Relaxed structures: Mo3Sn

In Mo3Sn, one Mo atom in 24 was replaced by Al or Ga. All runs used one cell of 32 atoms, in which the atoms and the lattice relaxed.

Al substituting for Mo in Mo3Sn (Pm-3n), 1 in 24, relaxed in r2SCAN:
{"group": "I-4m2", "cell": {"a": 10.199, "c": 10.169}, "sites": [["Al", "2d", 0, 0.5, 0.75], ["Mo", "2a", 0, 0, 0], ["Mo", "2b", 0, 0, 0.5], ["Mo", "2c", 0, 0.5, 0.25], ["Mo", "4e", 0, 0, 0.2506], ["Mo", "4f", 0, 0.5, 0.0009], ["Mo", "16j", 0.1251, 0.2498, 0.1246], ["Mo", "16j", 0.1259, 0.2494, 0.6246], ["Sn", "8i", 0, 0.2508, 0.3748], ["Sn", "8i", 0, 0.2518, 0.8744]]}

Al substituting for Mo in Mo3Sn (Pm-3n), 1 in 24, relaxed in PBEsol:
{"group": "I-4m2", "cell": {"a": 10.139, "c": 10.112}, "sites": [["Al", "2d", 0, 0.5, 0.75], ["Mo", "2a", 0, 0, 0], ["Mo", "2b", 0, 0, 0.5], ["Mo", "2c", 0, 0.5, 0.25], ["Mo", "4e", 0, 0, 0.2506], ["Mo", "4f", 0, 0.5, 0.0008], ["Mo", "16j", 0.1251, 0.2499, 0.1246], ["Mo", "16j", 0.1258, 0.2492, 0.6245], ["Sn", "8i", 0, 0.2509, 0.3749], ["Sn", "8i", 0, 0.2517, 0.8745]]}

Al substituting for Mo in Mo3Sn (Pm-3n), 1 in 24, relaxed in HSE06:
{"group": "I-4m2", "cell": {"a": 10.149, "c": 10.108}, "sites": [["Al", "2d", 0, 0.5, 0.75], ["Mo", "2a", 0, 0, 0], ["Mo", "2b", 0, 0, 0.5], ["Mo", "2c", 0, 0.5, 0.25], ["Mo", "4e", 0, 0, 0.2507], ["Mo", "4f", 0, 0.5, 0.0009], ["Mo", "16j", 0.1253, 0.2498, 0.1247], ["Mo", "16j", 0.1263, 0.249, 0.6247], ["Sn", "8i", 0, 0.251, 0.3751], ["Sn", "8i", 0, 0.2518, 0.8745]]}

Al substituting for Mo in Mo3Sn (Pm-3n), 1 in 24, relaxed in HISS:
{"group": "I-4m2", "cell": {"a": 10.114, "c": 10.069}, "sites": [["Al", "2d", 0, 0.5, 0.75], ["Mo", "2a", 0, 0, 0], ["Mo", "2b", 0, 0, 0.5], ["Mo", "2c", 0, 0.5, 0.25], ["Mo", "4e", 0, 0, 0.2507], ["Mo", "4f", 0, 0.5, 0.001], ["Mo", "16j", 0.1252, 0.2497, 0.1247], ["Mo", "16j", 0.1264, 0.249, 0.6247], ["Sn", "8i", 0, 0.251, 0.3751], ["Sn", "8i", 0, 0.2518, 0.8744]]}

Ga substituting for Mo in Mo3Sn (Pm-3n), 1 in 24, relaxed in r2SCAN:
{"group": "I-4m2", "cell": {"a": 10.213, "c": 10.159}, "sites": [["Ga", "2d", 0, 0.5, 0.75], ["Mo", "2a", 0, 0, 0], ["Mo", "2b", 0, 0, 0.5], ["Mo", "2c", 0, 0.5, 0.25], ["Mo", "4e", 0, 0, 0.2508], ["Mo", "4f", 0, 0.5, 0], ["Mo", "16j", 0.1253, 0.2497, 0.1245], ["Mo", "16j", 0.1264, 0.2479, 0.6242], ["Sn", "8i", 0, 0.2514, 0.8744], ["Sn", "8i", 0, 0.2515, 0.3749]]}

Ga substituting for Mo in Mo3Sn (Pm-3n), 1 in 24, relaxed in PBEsol:
{"group": "I-4m2", "cell": {"a": 10.152, "c": 10.103}, "sites": [["Ga", "2d", 0, 0.5, 0.75], ["Mo", "2a", 0, 0, 0], ["Mo", "2b", 0, 0, 0.5], ["Mo", "2c", 0, 0.5, 0.25], ["Mo", "4e", 0, 0, 0.2508], ["Mo", "4f", 0, 0.5, 0.5001], ["Mo", "16j", 0.1252, 0.2498, 0.1245], ["Mo", "16j", 0.1262, 0.2478, 0.6241], ["Sn", "8i", 0, 0.2513, 0.8744], ["Sn", "8i", 0, 0.2515, 0.3748]]}

Ga substituting for Mo in Mo3Sn (Pm-3n), 1 in 24, relaxed in r2SCAN+SOC:
{"group": "I-4m2", "cell": {"a": 10.213, "c": 10.158}, "sites": [["Ga", "2d", 0, 0.5, 0.75], ["Mo", "2a", 0, 0, 0], ["Mo", "2b", 0, 0, 0.5], ["Mo", "2c", 0, 0.5, 0.25], ["Mo", "4e", 0, 0, 0.2508], ["Mo", "4f", 0, 0.5, 0], ["Mo", "16j", 0.1253, 0.2497, 0.1244], ["Mo", "16j", 0.1265, 0.2478, 0.6242], ["Sn", "8i", 0, 0.2514, 0.8743], ["Sn", "8i", 0, 0.2515, 0.3748]]}

Ga substituting for Mo in Mo3Sn (Pm-3n), 1 in 24, relaxed in HSE06:
{"group": "I-4m2", "cell": {"a": 10.162, "c": 10.101}, "sites": [["Ga", "2d", 0, 0.5, 0.75], ["Mo", "2a", 0, 0, 0], ["Mo", "2b", 0, 0, 0.5], ["Mo", "2c", 0, 0.5, 0.25], ["Mo", "4e", 0, 0, 0.2509], ["Mo", "4f", 0, 0.5, 0.0005], ["Mo", "16j", 0.1255, 0.2497, 0.1246], ["Mo", "16j", 0.1268, 0.2477, 0.6244], ["Sn", "8i", 0, 0.2514, 0.8746], ["Sn", "8i", 0, 0.2517, 0.3751]]}

Ga substituting for Mo in Mo3Sn (Pm-3n), 1 in 24, relaxed in HISS:
{"group": "I-4m2", "cell": {"a": 10.126, "c": 10.062}, "sites": [["Ga", "2d", 0, 0.5, 0.75], ["Mo", "2a", 0, 0, 0], ["Mo", "2b", 0, 0, 0.5], ["Mo", "2c", 0, 0.5, 0.25], ["Mo", "4e", 0, 0, 0.2509], ["Mo", "4f", 0, 0.5, 0.0006], ["Mo", "16j", 0.1254, 0.2496, 0.1247], ["Mo", "16j", 0.1269, 0.2478, 0.6245], ["Sn", "8i", 0, 0.2513, 0.8745], ["Sn", "8i", 0, 0.2517, 0.3751]]}
